Relaxed structures: Sr2InPO6

Films of Sr2InPO6 with (110) faces were cut to different thicknesses. Each has the bulk's composition, and bare surfaces. Indices refer to the conventional cell of the ordered crystal (Fm-3m). The in-plane lattice was held at the bulk's, and all atoms relaxed.

The (110) surface of Sr2InPO6 (Fm-3m), 5.4 Å film, relaxed in PBEsol (VASP):
20
Lattice="5.4431 0 0 0 7.6977 0 0 0 18.1746" pbc="T T F"
In 2.722 3.849 4.981
O 0.767 3.849 6.221
O 4.676 3.849 6.221
O 1.426 0 6.674
O 4.017 0 6.674
P 2.722 0 7.517
Sr 0 1.869 7.462
Sr 0 5.829 7.462
O 2.722 1.297 8.389
O 2.722 6.401 8.389
O 0 2.552 9.786
O 0 5.146 9.786
Sr 2.722 1.98 10.713
P 0 3.849 10.658
Sr 2.722 5.718 10.713
O 1.295 3.849 11.5
O 4.148 3.849 11.5
O 1.954 0 11.953
O 3.489 0 11.953
In 0 0 13.194

The (110) surface of Sr2InPO6 (Fm-3m), 8.2 Å film, relaxed in PBEsol (VASP):
30
Lattice="5.4431 0 0 0 7.6977 0 0 0 20.8971" pbc="T T F"
O 1.463 0 6.562
O 3.98 0 6.562
P 2.722 0 7.505
Sr 0 1.651 7.686
O 2.722 1.87 7.717
O 2.722 5.828 7.717
Sr 0 6.047 7.686
In 2.722 3.849 7.831
O 1.519 0 8.959
O 3.924 0 8.959
O 1.202 3.849 9.227
O 4.241 3.849 9.227
In 0 0 10.449
Sr 2.722 1.849 10.449
O 0 2.115 10.449
P 0 3.849 10.449
O 0 5.582 10.449
Sr 2.722 5.849 10.449
O 1.202 3.849 11.67
O 4.241 3.849 11.67
O 1.519 0 11.939
O 3.924 0 11.939
In 2.722 3.849 13.066
Sr 0 1.651 13.211
O 2.722 1.87 13.18
O 2.722 5.828 13.18
Sr 0 6.047 13.211
P 2.722 0 13.392
O 1.463 0 14.335
O 3.98 0 14.335

The (110) surface of Sr2InPO6 (Fm-3m), 10.9 Å film, relaxed in PBEsol (VASP):
40
Lattice="5.4431 0 0 0 7.6977 0 0 0 23.6196" pbc="T T F"
O 1.458 0 6.6
O 3.985 0 6.6
P 2.722 0 7.527
Sr 0 1.652 7.743
Sr 0 6.045 7.743
O 2.722 1.853 7.767
In 2.722 3.849 7.763
O 2.722 5.844 7.767
O 1.511 0 9.018
O 3.932 0 9.018
O 1.195 3.849 9.152
O 4.249 3.849 9.152
Sr 2.722 1.883 10.413
O 0 2.119 10.398
P 0 3.849 10.391
O 0 5.578 10.398
Sr 2.722 5.815 10.413
In 0 0 10.528
O 1.23 3.849 11.593
O 4.213 3.849 11.593
O 1.491 0 12.027
O 3.952 0 12.027
In 2.722 3.849 13.092
P 2.722 0 13.228
O 2.722 1.729 13.222
Sr 0 1.966 13.206
Sr 0 5.731 13.206
O 2.722 5.968 13.222
O 1.527 0 14.468
O 3.916 0 14.468
O 1.21 3.849 14.602
O 4.233 3.849 14.602
In 0 0 15.857
O 0 1.996 15.852
Sr 2.722 2.196 15.877
Sr 2.722 5.501 15.877
O 0 5.702 15.852
P 0 3.849 16.093
O 1.264 3.849 17.02
O 4.18 3.849 17.02
